Computed properties of Fe2Co2N (P4/mmm)

The starting structure is that of Fe4N (Pm-3m), with 1/2 of the Fe replaced by Co in one ordered arrangement.

PBE: plane-wave DFT (Quantum ESPRESSO), gave the structure
MACE-MPA-0: machine-learned potential, relaxed for itself
r2SCAN: meta-GGA DFT (VASP), at the PBE geometry
LDA: plane-wave DFT (VASP), at the PBE geometry

Computing times, on virtual CPUs of a shared server
Method | k-points | One run
PBE (Quantum ESPRESSO) | 11×11×11 | 3.9 min on 8 CPUs
LDA (VASP) | 11×11×11 | not given
r2SCAN (VASP) | 11×11×11 | not given
MACE-MPA-0 | n/a | under 1 s on 1 CPU
One run is the wall time to compute the 5-atom cell from scratch, at fixed geometry with those k-points, plus any analysis of its bands, orbitals and charges, which differs between methods.

The density of states is a broadened average over interpolated bands, and can be 20% or more from the value at the Fermi level itself. The spins were started parallel, and another order may lie lower. The k-mesh alone can make changes of about 3% in the density of states, so its trend here is hardly resolved.

data_Fe2Co2N
_symmetry_space_group_name_H-M 'P4/mmm'
_symmetry_Int_Tables_number 123
_cell_length_a 3.786
_cell_length_b 3.786
_cell_length_c 3.684
_cell_angle_alpha 90
_cell_angle_beta 90
_cell_angle_gamma 90
loop_
_atom_site_label
_atom_site_fract_x
_atom_site_fract_y
_atom_site_fract_z
N1 0.5 0.5 0.5
Fe1 0 0.5 0.5
Co1 0.5 0.5 0
Co2 0 0 0

Property | Method and value
Formation energy (eV/atom) | PBE gives −0.018, MACE-MPA-0 gives −0.015
Spin moment per atom (μB) | PBE gives 1.59, r2SCAN gives 1.77, LDA gives 1.45
Volume per atom (Å³) | PBE gives 10.56, MACE-MPA-0 gives 10.51
Bulk modulus (GPa) | MACE-MPA-0 gives 211
Density of states at E_F (states/eV per atom) | PBE gives 0.89, r2SCAN gives 0.70, LDA gives 1.08

It has no band gap in PBE, and the states at the Fermi level are mainly Co d and Fe d.

At 0 K, MACE-MPA-0 finds no imaginary vibration in a supercell of 40 atoms.